Relaxed structures: In5PAs4

Films of In5PAs4 with (11-20) faces were cut to different thicknesses. Each has the bulk's composition, and bare surfaces. Indices refer to the conventional cell of the ordered crystal (R3m). On the cubic axes of the simpler crystal in which P and As aren't told apart, (11-20) is of the type {110}. The in-plane lattice was held at the bulk's, and all atoms relaxed.

The (11-20) surface of In5PAs4 (R3m), 4.3 Å film, relaxed in r2SCAN (VASP):
20
Lattice="17.6914 0.0008 0 -1.0413 7.3594 0 0 0 15.1389" pbc="T T F"
As 14.198 0.594 6.197
As 6.911 1.996 6.202
As -0.36 3.569 6.209
As 10.036 4.968 6.197
P 2.765 6.458 6.381
In 16.501 1.302 7.234
In 9.211 2.706 7.245
In 12.335 5.687 7.238
In 1.943 4.241 7.26
In 5.028 7.119 7.279
In 2.463 0.561 7.879
In 12.856 2.008 7.901
In 5.548 3.44 7.86
In 15.981 4.982 7.905
In 8.69 6.386 7.894
P 3.286 2.779 8.758
As 10.557 1.288 8.942
As 13.678 4.274 8.942
As 6.39 5.675 8.937
As -0.88 7.249 8.93

The (11-20) surface of In5PAs4 (R3m), 6.4 Å film, relaxed in r2SCAN (VASP):
30
Lattice="17.6914 0.0008 0 -1.0413 7.3594 0 0 0 17.2779" pbc="T T F"
As 14.033 0.772 6.223
As 6.69 2.224 6.229
As -0.487 3.724 6.227
As 9.856 5.17 6.224
P 2.599 6.609 6.362
In 16.525 1.275 6.846
In 12.346 5.674 6.848
In 9.184 2.72 6.852
In 1.989 4.218 6.908
In 5.008 7.133 6.868
In 2.813 0.219 8.639
As 10.54 1.31 8.639
In 13.199 1.638 8.639
P 3.259 2.792 8.639
In 5.835 3.098 8.639
As 13.696 4.264 8.639
In 16.353 4.592 8.639
As 6.37 5.715 8.639
In 9.025 6.039 8.639
As -0.872 7.221 8.639
In 16.525 1.275 10.432
In 9.184 2.72 10.426
In 1.989 4.218 10.37
In 12.346 5.674 10.43
In 5.008 7.133 10.41
P 2.599 6.609 10.915
As 6.69 2.224 11.049
As 14.033 0.772 11.054
As -0.487 3.724 11.051
As 9.856 5.17 11.054

The (11-20) surface of In5PAs4 (R3m), 8.6 Å film, relaxed in r2SCAN (VASP):
40
Lattice="17.6914 0.0008 0 -1.0413 7.3594 0 0 0 19.4169" pbc="T T F"
As 14.055 0.763 6.175
As 6.699 2.206 6.182
As -0.475 3.716 6.186
As 9.85 5.166 6.179
P 2.599 6.603 6.381
In 16.492 1.323 6.968
In 9.139 2.768 6.966
In 12.289 5.728 6.96
In 4.974 7.177 7
In 1.936 4.255 7.056
In 2.75 0.29 8.539
In 13.12 1.732 8.462
In 5.764 3.18 8.471
In 16.25 4.689 8.46
In 8.938 6.13 8.477
As 10.498 1.363 8.7
P 3.222 2.835 8.713
As 13.632 4.323 8.705
As 6.32 5.76 8.723
As -0.915 7.275 8.723
As 14.152 0.644 10.711
As 6.84 2.08 10.694
As -0.394 3.596 10.694
As 9.978 5.043 10.717
P 2.702 6.515 10.704
In 9.458 2.45 10.94
In 2.229 3.969 10.877
In 5.243 6.859 10.946
In 16.771 1.009 10.957
In 12.6 5.411 10.955
In 2.456 0.575 12.361
In 5.494 3.498 12.416
In 15.971 5.003 12.448
In 12.81 2.048 12.457
In 8.618 6.448 12.451
P 3.12 2.923 13.036
As 0.045 0.036 13.231
As 10.371 1.486 13.238
As 13.534 4.442 13.242
As 6.178 5.886 13.235
